Trigonal K2H2I3Br from first principles

This crystal was derived from KHBr2 (P63/mmc) by replacing 75% of the Br by I in an ordered pattern.

Method
We optimised the atoms and lattice with plane-wave r2SCAN in our DFT code, keeping the symmetry. We then ran the hybrid HSE06 (VASP) on the result. For comparison we relaxed it with PBEsol (our DFT code).

Computing times, on virtual CPUs of a shared AMD EPYC server
Method | k-points | One run
r2SCAN (our DFT code) | 5×5×2 | 40 s on 1 CPU
PBEsol (our DFT code) | 5×5×2 | 29 s on 1 CPU
HSE06 (VASP) | 3×3×1 | not given
HSE06+BSE (VASP) | 5×5×2 | not given
One run is the wall time to compute the 8-atom cell from scratch, at fixed geometry with those k-points, plus any analysis of its bands, orbitals and charges, which differs between methods. The time of a method with +BSE in its name includes its semilocal bands and screening, but not the run whose gap it borrows.

Spin-orbit coupling is left out of the properties listed below, though the crystal holds I. The formation energy's elemental references include the Br2 molecule and the I2 molecule.

Structure
The crystal is trigonal (P3m1). Its primitive cell in POSCAR format:
K2H2I3Br
1.0
5.3704 0 0
-2.6852 4.6509 0
0 0 13.9351
H K I Br
2 2 3 1
Direct
0.3333 0.6667 0.2451
0.6667 0.3333 0.7681
0 0 0.9841
0 0 0.5046
0.3333 0.6667 0.1061
0.6667 0.3333 0.6264
0.3333 0.6667 0.3797
0.6667 0.3333 0.8859

Properties
Property | r2SCAN | HSE06 | PBEsol
Band gap (eV) | 4.49 | 4.87 | 3.96
Formation energy (eV/atom) | −1.000 | n/a | −0.940
Volume per atom (Å³) | 43.51 | n/a | 42.54
Harmonic-mean electron mass (m_e) | 0.540 | n/a | 0.452
Harmonic-mean hole mass (m_e) | 1.30 | n/a | 1.25
Mean electronic permittivity | 2.56 | n/a | 2.72

In r2SCAN the gap is nearly direct; the valence edge is mainly I p. Excitons were added by the Bethe-Salpeter equation (HSE06+BSE, in VASP), on PBEsol bands moved rigidly to the gap of HSE06. In tests, such excitons' binding energies lay up to 35% above those of published calculations. The ions are held still. In a polar crystal their screening weakens the real binding, at times severalfold if it is well under 1 eV. The equation's k-mesh and limited bands can put its refractive index 5% off, or 10% near the absorption edge. HSE06's gap is often 1 to 3 eV too narrow in a wide-gap crystal, and about 1 eV in a thin film, which puts the excitons too low by as much, and an index up to 15% too high. In HSE06+BSE, the lowest direct exciton's binding energy is 1.48 eV, the lowest bright exciton's energy is 3.75 eV and the mean refractive index at 589 nm is 1.98. The binding energy counts from the smallest direct gap, and that exciton is dark or weak.

Stability
At 0 K, r2SCAN finds a vibration that is very soft or unstable.